Relaxed structures: Ni8SiGe7

Biaxial strain was applied to Ni8SiGe7 in the (001) plane. Positive strain is tensile. Indices refer to the conventional cell of the ordered crystal (Pm). The atoms and the rest of the lattice relaxed, so that the only stress is the imposed one.

Ni8SiGe7 (Pm), +0.8% biaxial strain in the (001) plane, relaxed in PBEsol (GPAW):
{"group": "Pm", "cell": {"a": 5.361, "b": 3.443, "c": 11.322, "beta": 90.06}, "sites": [["Ge", "1a", 0.1865, 0, 0.794], ["Ge", "1a", 0.1876, 0, 0.2963], ["Ge", "1a", 0.687, 0, 0.9548], ["Ge", "1a", 0.6876, 0, 0.4573], ["Ge", "1b", 0.3104, 0.5, 0.0446], ["Ge", "1b", 0.8105, 0.5, 0.2074], ["Ge", "1b", 0.8115, 0.5, 0.702], ["Ni", "1a", 0.0058, 0, 0.0947], ["Ni", "1a", 0.0195, 0, 0.5912], ["Ni", "1a", 0.4998, 0, 0.6522], ["Ni", "1a", 0.5064, 0, 0.157], ["Ni", "1b", 0.4905, 0.5, 0.3473], ["Ni", "1b", 0.4921, 0.5, 0.842], ["Ni", "1b", 0.991, 0.5, 0.9055], ["Ni", "1b", 0.9989, 0.5, 0.4099], ["Si", "1b", 0.3149, 0.5, 0.5437]]}

Ni8SiGe7 (Pm), +1.6% biaxial strain in the (001) plane, relaxed in PBEsol (GPAW):
{"group": "Pm", "cell": {"a": 5.404, "b": 3.47, "c": 11.219, "beta": 90.08}, "sites": [["Ge", "1a", 0.1865, 0, 0.7951], ["Ge", "1a", 0.1879, 0, 0.2972], ["Ge", "1a", 0.687, 0, 0.9539], ["Ge", "1a", 0.6882, 0, 0.4564], ["Ge", "1b", 0.3102, 0.5, 0.0456], ["Ge", "1b", 0.8104, 0.5, 0.2065], ["Ge", "1b", 0.8113, 0.5, 0.701], ["Ni", "1a", 0.006, 0, 0.0944], ["Ni", "1a", 0.0199, 0, 0.5911], ["Ni", "1a", 0.4993, 0, 0.6524], ["Ni", "1a", 0.5067, 0, 0.1572], ["Ni", "1b", 0.4903, 0.5, 0.347], ["Ni", "1b", 0.4917, 0.5, 0.8416], ["Ni", "1b", 0.9906, 0.5, 0.9059], ["Ni", "1b", 0.9991, 0.5, 0.4102], ["Si", "1b", 0.315, 0.5, 0.5445]]}

Ni8SiGe7 (Pm), +2.4% biaxial strain in the (001) plane, relaxed in PBEsol (GPAW):
{"group": "Pm", "cell": {"a": 5.446, "b": 3.498, "c": 11.107, "beta": 90.1}, "sites": [["Ge", "1a", 0.1865, 0, 0.7963], ["Ge", "1a", 0.1882, 0, 0.2983], ["Ge", "1a", 0.687, 0, 0.9528], ["Ge", "1a", 0.6887, 0, 0.4553], ["Ge", "1b", 0.3101, 0.5, 0.0466], ["Ge", "1b", 0.8103, 0.5, 0.2054], ["Ge", "1b", 0.811, 0.5, 0.6999], ["Ni", "1a", 0.0062, 0, 0.0941], ["Ni", "1a", 0.0204, 0, 0.5909], ["Ni", "1a", 0.4989, 0, 0.6526], ["Ni", "1a", 0.5069, 0, 0.1575], ["Ni", "1b", 0.4901, 0.5, 0.3467], ["Ni", "1b", 0.4913, 0.5, 0.8413], ["Ni", "1b", 0.9902, 0.5, 0.9062], ["Ni", "1b", 0.9993, 0.5, 0.4105], ["Si", "1b", 0.315, 0.5, 0.5455]]}

Ni8SiGe7 (Pm), +2.4% biaxial strain in the (001) plane, other dimensions held, relaxed in PBEsol (GPAW):
{"group": "Pm", "cell": {"a": 5.446, "b": 3.498, "c": 11.42, "beta": 90.05}, "sites": [["Ge", "1a", 0.1886, 0, 0.7942], ["Ge", "1a", 0.1897, 0, 0.2966], ["Ge", "1a", 0.6893, 0, 0.9545], ["Ge", "1a", 0.69, 0, 0.4572], ["Ge", "1b", 0.308, 0.5, 0.0449], ["Ge", "1b", 0.8081, 0.5, 0.2072], ["Ge", "1b", 0.8095, 0.5, 0.7017], ["Ni", "1a", 0.0042, 0, 0.0955], ["Ni", "1a", 0.0186, 0, 0.5917], ["Ni", "1a", 0.4975, 0, 0.6511], ["Ni", "1a", 0.5048, 0, 0.1562], ["Ni", "1b", 0.001, 0.5, 0.4094], ["Ni", "1b", 0.4917, 0.5, 0.3483], ["Ni", "1b", 0.4936, 0.5, 0.8427], ["Ni", "1b", 0.9926, 0.5, 0.9048], ["Si", "1b", 0.3128, 0.5, 0.5439]]}
